Computed properties of YAgOS (P3m1)

The starting structure is that of ZnO (P6_3mc), with Zn replaced by equal parts of Ag and Y and half of the O replaced by S in one ordered arrangement.

How was it computed?
PBEsol: plane-wave DFT (VASP), gave the structure
HSE06@PBE: hybrid DFT (GPAW), at the PBEsol geometry
SevenNet-l3i5: machine-learned potential, relaxed for itself

Computing times, on virtual CPUs of a shared server
Method | k-points | One run
PBEsol (VASP) | 7×7×7 | not given
r2SCAN (GPAW) | 7×7×7 | 2.3 min on 2 CPUs
HSE06@PBE (GPAW) | 4×4×4 | 2.2 min on 2 CPUs
SevenNet-l3i5 | n/a | under 1 s on 1 CPU
One run is the wall time to compute the 4-atom cell from scratch, at fixed geometry with those k-points, plus any analysis of its bands, orbitals and charges, which differs between methods.

A machine-learned potential finds that this structure, once disturbed, distorts and gains at least 110 meV per atom. The HSE06@PBE k-mesh misses a band edge, which was reached by a step of 0.19 eV along the PBEsol bands. The formation energy's elemental references include the S8 molecule.

Where are the atoms?
data_YAgOS
_symmetry_space_group_name_H-M 'P3m1'
_symmetry_Int_Tables_number 156
_cell_length_a 4.714
_cell_length_b 4.714
_cell_length_c 4.532
_cell_angle_alpha 90
_cell_angle_beta 90
_cell_angle_gamma 120
loop_
_atom_site_label
_atom_site_fract_x
_atom_site_fract_y
_atom_site_fract_z
O1 0.3333 0.6667 0.9379
S1 0 0 0.4294
Y1 0.3333 0.6667 0.4642
Ag1 0 0 0.9291

What is known of its stability?
At 0 K, PBEsol finds it unstable, with imaginary vibration at the zone centre (down to 81i cm⁻¹).

What does the calculation predict?
Property | Method and value
Band gap (eV) | PBEsol gives 0.87, HSE06@PBE gives 2.05
Formation energy (eV/atom) | PBEsol gives −1.489, SevenNet-l3i5 gives −1.469
Volume per atom (Å³) | PBEsol gives 21.80, SevenNet-l3i5 gives 22.65
Highest TO phonon at Γ (cm⁻¹) | PBEsol gives 479, SevenNet-l3i5 gives 433

In PBEsol the gap is indirect; the valence edge is mainly O p and Ag d; the conduction edge is mainly Ag s and S s.